Relaxed structures: Mn2Fe3

Films of Mn2Fe3 were cut with (001) or (010) faces. Each has the bulk's composition, and bare surfaces. Indices refer to the conventional cell of the ordered crystal (Fmmm). On the cubic axes of the simpler crystal in which Mn and Fe aren't told apart, (001) is of the type {110} and (010) is of the type {110}. The in-plane lattice was held at the bulk's, and all atoms relaxed.

The (001) surface of Mn2Fe3 (Fmmm), 9.9 Å film, spin-polarized, relaxed in PBEsol:
5
Lattice="2.3917 0 0 -0.8006 2.2538 0 0 0 20.9405" pbc="T T F"
Fe 0.796 1.127 6.545
Mn 0 0 8.488
Fe 0.796 1.127 10.47
Mn 0 0 12.453
Fe 0.796 1.127 14.396
